Relaxed structures: SrGaP

Films of SrGaP were cut with (001), (010), (100) or (110) faces. Each has the bulk's composition, and bare surfaces. Indices refer to the conventional cell of the ordered crystal (Pnma). The in-plane lattice was held at the bulk's, and all atoms relaxed.

SrGaP (Pnma), relaxed in r2SCAN+rVV10:
{"group": "Pnma", "cell": {"a": 7.232, "b": 4.565, "c": 8.705}, "sites": [["Ga", "4c", 0.0107, 0.75, 0.5758], ["P", "4c", 0.1619, 0.25, 0.1822], ["Sr", "4c", 0.1296, 0.25, 0.8389]]}

The (001) surface of SrGaP (Pnma), 8.7 Å film, relaxed in r2SCAN:
12
Lattice="7.27 0 0 0 4.6019 0 0 0 20.3512" pbc="T T F"
Ga 0.176 3.451 6.375
Sr 4.57 1.15 7.026
P 2.481 3.451 7.329
P 6.072 3.451 8.539
Sr 0.985 1.15 8.815
Ga 3.735 3.451 9.434
Ga 3.535 1.15 10.918
Sr 6.285 3.451 11.537
P 1.198 1.15 11.812
P 4.789 1.15 13.022
Sr 2.7 3.451 13.325
Ga 7.094 1.15 13.976

The (001) surface of SrGaP (Pnma), 8.7 Å film, relaxed in PBEsol:
12
Lattice="7.1705 0 0 0 4.5503 0 0 0 20.3512" pbc="T T F"
Ga 0.155 3.413 6.379
Sr 4.529 1.138 7.039
P 2.461 3.413 7.333
P 5.997 3.413 8.562
Sr 0.97 1.138 8.816
Ga 3.682 3.413 9.429
Ga 3.488 1.138 10.922
Sr 6.2 3.413 11.535
P 1.174 1.138 11.789
P 4.709 1.138 13.018
Sr 2.642 3.413 13.312
Ga 7.015 1.138 13.973

The (001) surface of SrGaP (Pnma), 8.7 Å film, relaxed in r2SCAN+rVV10:
12
Lattice="7.2328 0 0 0 4.5656 0 0 0 20.3512" pbc="T T F"
Ga 0.167 3.424 6.382
Sr 4.558 1.141 7.009
P 2.47 3.424 7.324
P 6.044 3.424 8.545
Sr 0.984 1.141 8.819
Ga 3.714 3.424 9.434
Ga 3.519 1.141 10.917
Sr 6.248 3.424 11.532
P 1.188 1.141 11.806
P 4.763 1.141 13.027
Sr 2.675 3.424 13.342
Ga 7.066 1.141 13.969

The (010) surface of SrGaP (Pnma), 9.1 Å film, relaxed in r2SCAN:
24
Lattice="8.7274 0 0 0 7.27 0 0 0 19.8277" pbc="T T F"
Ga 0.819 3.5 6.386
Ga 3.545 7.135 6.386
Sr 7.429 0.969 6.493
Sr 5.663 4.604 6.493
P 1.576 1.168 6.64
P 2.788 4.803 6.64
P 5.98 2.462 8.639
P 7.111 6.097 8.639
Ga 4.986 0.066 8.683
Ga 8.105 3.701 8.683
Sr 2.974 2.673 8.845
Sr 1.39 6.308 8.845
Sr 7.338 0.962 10.982
Sr 5.753 4.597 10.982
Ga 0.622 3.569 11.145
Ga 3.742 7.204 11.145
P 1.617 1.173 11.188
P 2.747 4.808 11.188
P 5.939 2.467 13.188
P 7.152 6.102 13.188
Sr 3.065 2.666 13.335
Sr 1.299 6.301 13.335
Ga 5.183 0.135 13.441
Ga 7.908 3.77 13.441

The (010) surface of SrGaP (Pnma), 9.1 Å film, relaxed in PBEsol:
24
Lattice="8.6532 0 0 0 7.1705 0 0 0 19.8277" pbc="T T F"
Ga 0.794 3.464 6.416
Ga 3.532 7.05 6.416
Sr 7.351 0.959 6.533
Sr 5.629 4.545 6.533
P 1.549 1.148 6.678
P 2.778 4.733 6.678
Ga 4.93 0.054 8.699
P 5.92 2.428 8.659
Ga 8.05 3.639 8.699
P 7.06 6.014 8.659
Sr 2.947 2.636 8.86
Sr 1.379 6.222 8.86
Sr 7.274 0.949 10.968
Sr 5.706 4.534 10.968
Ga 0.603 3.531 11.129
Ga 3.724 7.116 11.129
P 1.593 1.157 11.169
P 2.734 4.742 11.169
P 5.876 2.437 13.15
P 7.104 6.023 13.15
Sr 3.024 2.626 13.295
Sr 1.303 6.211 13.295
Ga 5.121 0.121 13.412
Ga 7.859 3.706 13.412

The (010) surface of SrGaP (Pnma), 9.1 Å film, relaxed in r2SCAN+rVV10:
24
Lattice="8.7042 0 0 0 7.2328 0 0 0 19.8277" pbc="T T F"
Ga 0.81 3.492 6.406
Ga 3.542 7.108 6.406
Sr 7.398 0.961 6.496
Sr 5.658 4.578 6.496
P 1.565 1.165 6.647
P 2.787 4.781 6.647
P 5.962 2.449 8.649
P 7.094 6.065 8.649
Ga 4.971 0.062 8.694
Ga 8.085 3.678 8.694
Sr 2.968 2.661 8.849
Sr 1.384 6.278 8.849
Sr 7.32 0.955 10.979
Sr 5.736 4.572 10.979
Ga 0.619 3.555 11.134
Ga 3.733 7.171 11.134
P 1.61 1.168 11.179
P 2.742 4.784 11.179
P 5.918 2.452 13.18
P 7.139 6.068 13.18
Sr 3.046 2.655 13.332
Sr 1.306 6.272 13.332
Ga 5.162 0.124 13.422
Ga 7.895 3.741 13.422

The (100) surface of SrGaP (Pnma), 10.8 Å film, relaxed in r2SCAN:
18
Lattice="4.6019 0 0 0 8.7274 0 0 0 22.4917" pbc="T T F"
P 3.451 5.878 6.48
Sr 3.451 2.997 6.63
Ga 1.15 0.535 7.54
Ga 3.451 7.87 7.539
Sr 1.15 5.728 8.498
P 1.15 2.656 8.63
Sr 3.451 1.343 10.246
P 3.451 7.116 10.167
Ga 1.15 3.644 11.146
Ga 3.451 5.084 11.346
Sr 1.15 7.384 12.245
P 1.15 1.612 12.325
P 3.451 6.072 13.862
Sr 3.451 3 13.994
Ga 1.15 0.857 14.953
Ga 3.451 8.192 14.952
Sr 1.15 5.73 15.862
P 1.15 2.85 16.011

The (100) surface of SrGaP (Pnma), 10.8 Å film, relaxed in PBEsol:
18
Lattice="4.5503 0 0 0 8.6532 0 0 0 22.4917" pbc="T T F"
P 3.413 5.797 6.547
Sr 3.413 2.945 6.707
Ga 1.138 0.513 7.597
Ga 3.413 7.793 7.618
Sr 1.138 5.662 8.541
P 1.138 2.637 8.691
P 3.413 7.069 10.165
Sr 3.413 1.336 10.275
Ga 1.138 3.618 11.14
Ga 3.413 5.035 11.352
Sr 1.138 7.317 12.217
P 1.138 1.584 12.327
P 3.413 6.017 13.801
Sr 3.413 2.991 13.951
Ga 1.138 0.86 14.874
Ga 3.413 8.141 14.895
Sr 1.138 5.708 15.785
P 1.138 2.856 15.945

The (100) surface of SrGaP (Pnma), 10.8 Å film, relaxed in r2SCAN+rVV10:
18
Lattice="4.5656 0 0 0 8.7042 0 0 0 22.4917" pbc="T T F"
P 3.424 5.87 6.488
Sr 3.424 2.988 6.634
Ga 1.141 0.535 7.56
Ga 3.424 7.859 7.551
Sr 1.141 5.714 8.513
P 1.141 2.658 8.644
Sr 3.424 1.341 10.248
P 3.424 7.099 10.169
Ga 1.141 3.638 11.148
Ga 3.424 5.066 11.344
Sr 1.141 7.364 12.243
P 1.141 1.605 12.322
P 3.424 6.046 13.848
Sr 3.424 2.99 13.978
Ga 1.141 0.845 14.941
Ga 3.424 8.169 14.932
Sr 1.141 5.717 15.858
P 1.141 2.834 16.004

The (110) surface of SrGaP (Pnma), 7.7 Å film, relaxed in r2SCAN:
24
Lattice="8.6041 0 0 0 8.7274 0 0 0 20.0091" pbc="T T F"
Sr 5.798 2.596 6.484
P 6.935 5.259 6.501
Ga 4.544 8.318 7.014
Ga 8.555 4.053 7.56
Sr 8.59 7.435 7.574
P 8.226 1.71 7.862
P 2.904 7.121 8.331
Sr 2.453 1.496 8.654
Ga 6.207 0.55 8.98
Ga 1.769 5.064 9.101
Sr 5.527 5.789 9.195
P 5.083 2.696 9.531
P 8.465 6.031 10.478
Sr 8.021 2.938 10.814
Ga 3.175 3.663 10.908
Ga 7.342 8.178 11.029
Sr 2.491 7.231 11.355
P 2.04 1.606 11.678
P 5.323 7.018 12.148
Sr 4.958 1.292 12.435
Ga 4.994 4.674 12.449
Ga 0.401 0.41 12.995
P 6.613 3.469 13.508
Sr 7.75 6.132 13.525

The (110) surface of SrGaP (Pnma), 7.7 Å film, relaxed in PBEsol:
24
Lattice="8.4924 0 0 0 8.6532 0 0 0 20.0091" pbc="T T F"
P 6.72 5.308 6.54
Sr 5.736 2.597 6.557
Ga 4.821 7.89 6.958
Ga 8.422 4.088 7.576
Sr 8.457 7.396 7.603
P 8.15 1.716 7.897
P 2.902 7.083 8.353
Sr 2.533 1.398 8.673
Ga 6.095 0.562 8.992
Ga 1.785 5.041 9.077
Sr 5.416 5.687 9.3
P 5.038 2.694 9.599
P 8.334 5.96 10.41
Sr 7.956 2.966 10.709
Ga 3.095 3.613 10.932
Ga 7.277 8.091 11.017
Sr 2.347 7.255 11.336
P 1.978 1.57 11.656
P 5.223 6.937 12.112
Sr 4.915 1.257 12.406
Ga 4.95 4.565 12.433
Ga 0.059 0.763 13.051
P 6.653 3.345 13.469
Sr 7.636 6.056 13.452

The (110) surface of SrGaP (Pnma), 7.7 Å film, relaxed in r2SCAN+rVV10:
24
Lattice="8.5531 0 0 0 8.7042 0 0 0 20.0091" pbc="T T F"
Sr 5.75 2.587 6.485
P 6.862 5.26 6.514
Ga 4.562 8.25 6.997
Ga 8.494 4.055 7.568
Sr 8.53 7.422 7.581
P 8.179 1.711 7.862
P 2.891 7.105 8.344
Sr 2.457 1.476 8.651
Ga 6.164 0.548 8.984
Ga 1.763 5.055 9.1
Sr 5.484 5.766 9.217
P 5.059 2.692 9.536
P 8.409 6.012 10.473
Sr 7.984 2.938 10.792
Ga 3.151 3.649 10.909
Ga 7.304 8.156 11.025
Sr 2.458 7.228 11.358
P 2.023 1.599 11.665
P 5.289 6.993 12.147
Sr 4.938 1.282 12.428
Ga 4.974 4.649 12.441
Ga 0.353 0.455 13.012
P 6.606 3.444 13.495
Sr 7.718 6.117 13.524
